Relaxed structures: ScIn3Ga4N8

In ScIn3Ga4N8, one N atom in 16 (site 8 of 8) was replaced by C, O or As. All runs used one cell of 32 atoms, in which the atoms and the lattice relaxed.

C substituting for N (site 8 of 8) in ScIn3Ga4N8 (Pm), 1 in 16, relaxed in r2SCAN:
32
Lattice="0 -6.7182 0 -5.853 -3.3591 0.0148 0.0273 -3.3591 -10.8527" pbc="T T T"
N -4.977 -11.754 -8.902
N -1.822 -10.077 -8.893
N -4.977 -8.4 -8.902
N -1.819 -6.718 -8.884
Ga -0.937 -8.403 -8.257
Ga -0.937 -5.033 -8.257
In -3.879 -10.077 -8.196
In -3.879 -6.718 -8.21
N -0.956 -8.407 -6.3
N -0.956 -5.029 -6.3
N -3.912 -6.718 -6.079
N -3.908 -10.077 -6.05
In -1.906 -6.718 -5.401
In -1.914 -3.359 -5.394
In -4.912 -8.393 -5.285
In -4.912 -5.044 -5.285
C -1.933 -6.718 -3.246
N -1.93 -3.359 -3.22
N -4.886 -8.395 -3.092
N -4.886 -5.041 -3.092
Ga -3.831 -6.718 -2.579
Ga -1.022 -5.043 -2.586
Ga -3.847 -3.359 -2.592
Ga -1.022 -1.675 -2.586
N -3.777 -3.359 -0.652
N -3.788 -6.718 -0.625
N -1.072 -5.03 -0.638
N -1.072 -1.689 -0.638
Sc -4.877 -8.398 -0.121
Sc -4.877 -5.039 -0.121
Ga -1.937 -6.718 -0.022
Ga -1.936 -3.359 -0.012

C substituting for N (site 8 of 8) in ScIn3Ga4N8 (Pm), 1 in 16, relaxed in PBEsol:
32
Lattice="0 -6.6997 0 -5.8397 -3.3499 0.0171 0.0315 -3.3499 -10.8447" pbc="T T T"
N -4.962 -11.722 -8.898
N -1.817 -10.05 -8.886
N -4.962 -8.377 -8.898
N -1.814 -6.7 -8.876
In -3.866 -10.05 -8.19
Ga -0.934 -8.38 -8.249
In -3.867 -6.7 -8.203
Ga -0.934 -5.02 -8.249
N -0.953 -8.384 -6.293
N -0.953 -5.016 -6.293
N -3.9 -6.7 -6.077
N -3.896 -10.05 -6.048
In -1.899 -6.7 -5.385
In -1.908 -3.35 -5.382
In -4.899 -8.369 -5.278
In -4.899 -5.03 -5.278
C -1.929 -6.7 -3.242
N -1.926 -3.35 -3.217
N -4.875 -8.372 -3.095
N -4.875 -5.028 -3.095
Ga -3.823 -6.7 -2.577
Ga -1.017 -5.031 -2.584
Ga -3.84 -3.35 -2.591
Ga -1.017 -1.668 -2.584
N -3.783 -6.7 -0.622
N -1.061 -5.016 -0.635
N -3.771 -3.35 -0.649
N -1.061 -1.684 -0.635
Sc -4.863 -8.375 -0.115
Sc -4.863 -5.025 -0.115
Ga -1.93 -6.7 -0.023
Ga -1.928 -3.35 -0.012

O substituting for N (site 8 of 8) in ScIn3Ga4N8 (Pm), 1 in 16, relaxed in r2SCAN:
32
Lattice="0 -6.737 0 -5.868 -3.3685 0.0076 0.014 -3.3685 -10.853" pbc="T T T"
N -5.001 -11.791 -8.905
N -1.835 -10.105 -8.906
N -5.001 -8.42 -8.905
N -1.834 -6.737 -8.891
Ga -0.955 -8.425 -8.255
Ga -0.955 -5.049 -8.255
In -3.898 -10.105 -8.201
In -3.9 -6.737 -8.193
N -0.965 -8.432 -6.287
N -0.965 -5.042 -6.287
N -3.918 -10.105 -6.065
N -3.912 -6.737 -6.045
In -1.912 -6.737 -5.461
In -1.93 -3.368 -5.42
In -4.928 -8.425 -5.319
In -4.928 -5.048 -5.319
O -1.951 -6.737 -3.194
N -1.95 -3.368 -3.229
N -4.901 -8.426 -3.106
N -4.901 -5.048 -3.106
Ga -3.932 -6.737 -2.58
Ga -0.987 -4.994 -2.579
Ga -3.865 -3.368 -2.583
Ga -0.987 -1.743 -2.579
N -3.789 -6.737 -0.66
N -1.075 -5.054 -0.663
N -1.075 -1.683 -0.663
N -3.79 -3.368 -0.646
Sc -4.888 -8.425 -0.103
Sc -4.888 -5.049 -0.103
Ga -1.941 -6.737 -0.02
Ga -1.946 -3.368 -0.004

O substituting for N (site 8 of 8) in ScIn3Ga4N8 (Pm), 1 in 16, relaxed in PBEsol:
32
Lattice="0 -6.7245 0 -5.8587 -3.3622 0.0092 0.017 -3.3622 -10.8344" pbc="T T T"
N -4.993 -11.769 -8.892
N -1.832 -10.087 -8.886
N -4.993 -8.405 -8.892
N -1.831 -6.724 -8.871
In -3.89 -10.087 -8.189
Ga -0.954 -8.409 -8.237
In -3.894 -6.724 -8.183
Ga -0.954 -5.04 -8.237
N -0.962 -8.416 -6.27
N -0.962 -5.033 -6.27
N -3.911 -10.087 -6.058
N -3.907 -6.724 -6.04
In -1.911 -6.724 -5.45
In -1.927 -3.362 -5.405
In -4.917 -8.41 -5.309
In -4.917 -5.039 -5.309
O -1.944 -6.724 -3.194
N -1.947 -3.362 -3.223
N -4.893 -8.411 -3.105
N -4.893 -5.038 -3.105
Ga -3.927 -6.724 -2.577
Ga -0.983 -4.985 -2.576
Ga -3.86 -3.362 -2.58
Ga -0.983 -1.739 -2.576
N -3.786 -6.724 -0.654
N -1.065 -5.044 -0.657
N -1.065 -1.68 -0.657
N -3.787 -3.362 -0.64
Sc -4.878 -8.409 -0.1
Sc -4.878 -5.04 -0.1
Ga -1.934 -6.724 -0.019
Ga -1.94 -3.362 -0.004

As substituting for N (site 8 of 8) in ScIn3Ga4N8 (Pm), 1 in 16, relaxed in r2SCAN:
32
Lattice="0 -6.8276 0 -5.9196 -3.4138 -0.0081 -0.0149 -3.4138 -10.9627" pbc="T T T"
Ga -1.983 -6.828 -10.907
N -5.062 -11.918 -9.01
N -1.891 -10.241 -9.02
N -5.062 -8.565 -9.01
N -1.897 -6.828 -8.92
Ga -0.975 -8.576 -8.374
Ga -0.975 -5.079 -8.374
In -3.957 -10.241 -8.255
In -4.031 -6.828 -8.345
N -0.962 -8.612 -6.421
N -0.962 -5.044 -6.421
N -4.053 -6.828 -6.216
N -3.976 -10.241 -6.083
In -1.968 -6.828 -5.929
In -4.997 -8.524 -5.363
In -4.997 -5.131 -5.363
In -1.954 -3.414 -5.445
As -1.929 -6.828 -3.44
N -1.947 -3.414 -3.225
N -4.949 -8.519 -3.112
N -4.949 -5.136 -3.112
Ga -4.07 -6.828 -2.559
Ga -3.888 -3.414 -2.585
Ga -0.939 -4.956 -2.515
Ga -0.939 -1.872 -2.515
N -3.848 -6.828 -0.615
N -1.069 -5.083 -0.58
N -3.817 -3.414 -0.636
N -1.069 -1.745 -0.58
Sc -4.919 -8.533 -0.099
Sc -4.919 -5.122 -0.099
Ga -1.968 -6.828 -0.036

As substituting for N (site 8 of 8) in ScIn3Ga4N8 (Pm), 1 in 16, relaxed in PBEsol:
32
Lattice="0 -6.8121 0 -5.9082 -3.4061 -0.0066 -0.0121 -3.4061 -10.9472" pbc="T T T"
Ga -1.976 -6.812 -10.891
N -5.048 -11.888 -9
N -1.888 -10.218 -9.008
N -5.048 -8.548 -9
N -1.893 -6.812 -8.905
Ga -0.972 -8.557 -8.363
Ga -0.972 -5.067 -8.363
In -4.022 -6.812 -8.334
In -3.944 -10.218 -8.241
N -0.959 -8.594 -6.409
N -0.959 -5.031 -6.409
N -4.045 -6.812 -6.208
N -3.965 -10.218 -6.075
In -1.964 -6.812 -5.92
In -4.987 -8.506 -5.354
In -4.987 -5.118 -5.354
In -1.949 -3.406 -5.43
As -1.926 -6.812 -3.437
N -1.947 -3.406 -3.22
N -4.939 -8.503 -3.114
N -4.939 -5.121 -3.114
Ga -4.065 -6.812 -2.555
Ga -3.884 -3.406 -2.583
Ga -0.934 -4.943 -2.51
Ga -0.934 -1.869 -2.51
N -3.844 -6.812 -0.611
N -1.06 -5.072 -0.574
N -3.814 -3.406 -0.631
N -1.06 -1.74 -0.574
Sc -4.907 -8.514 -0.095
Sc -4.907 -5.11 -0.095
Ga -1.962 -6.812 -0.04
